Crystal record: Ho2Co2Hg (P4/mbm)

The starting structure is that of Tb2Pd2In (P4/mbm), with Tb replaced by Ho, Pd replaced by Co, and In replaced by Hg.

VASP relaxed the atoms and the lattice in PBE, with PBE PAW potentials (Co, Ho_3, Hg), a 520 eV cutoff, Gaussian smearing of 0.1 eV and 4×4×7 k-points along the computed cell's own vectors. The spins are collinear and spin–orbit coupling is left out, so no moment has an orbital part. An atom's moment is the part within a sphere round it, so the atoms' moments needn't add up to the cell's. In a test, such moments on V to Ni lay typically 0.2 to 0.4 μB from measured ordered moments. In a test, a search of spin orders like the one below ended with antiparallel spins for three in four known antiferromagnets, and with parallel ones for seven in eight ferromagnets.

Computing times, on virtual CPUs of a shared server
Method | k-points | Work | Runs | Total CPU time
PBE (VASP) | 4×4×7 | 1 cell of 10 atoms, relaxed | 7 | 6.3 h
A total includes any relaxation, mostly from another method's geometry, and further runs for band edges, spin states, other properties or references, whose cells and meshes can differ.

The 4f electrons of Ho are frozen in the core, as in Ho³⁺, so no computed moment includes theirs. By Hund's rules the free ion has 10 μB, from spin and orbit together, and a crystal's field can lower that. The PBE formation energy is against the pure elements, each relaxed by the same method, and has no fitted corrections. In a test on known compounds, such values lay typically 0.05 eV per atom from measured enthalpies, and over 0.18 in one case of ten. It doesn't show whether the crystal is stable against other compounds.

The crystal is tetragonal (P4/mbm). Its 10-atom cell in extended XYZ format, in Å:
10
Lattice="7.0863 0 0 0 7.0863 0 0 0 3.8784" pbc="T T T"
Co 2.743 0.8 0
Co 6.286 2.743 0
Co 0.8 4.344 0
Co 4.344 6.286 0
Ho 2.284 5.827 1.939
Ho 5.827 4.802 1.939
Ho 1.259 2.284 1.939
Ho 4.802 1.259 1.939
Hg 0 0 0
Hg 3.543 3.543 0

Spin moments in μB, without the 4f electrons of Ho, in the same order of atoms:
PBE: 0.82 0.82 0.82 0.82 −0.15 −0.15 −0.15 −0.15 −0.01 −0.01

Property | Method and value
Net spin moment of the 10-atom cell, without the 4f electrons of Ho | PBE gives 2.52 μB
Formation energy | PBE gives −0.262 eV/atom
Volume | PBE gives 19.48 Å³ per atom

In PBE the state given has parallel spins, and no gap or one of under 0.1 eV. Its spins started with sizes of 2.5 μB on Co. The crystal was first relaxed from a start with parallel spins, and two other patterns of signs were then tried at that geometry. The first state is the one given. The nearest other had antiparallel spins that cancel, and lay 7 meV per atom of Co above it. So small a difference leaves the true order open. The relaxation kept the symmetry of the atoms and their starting spins. Any distortions of under 0.02 Å were then averaged out.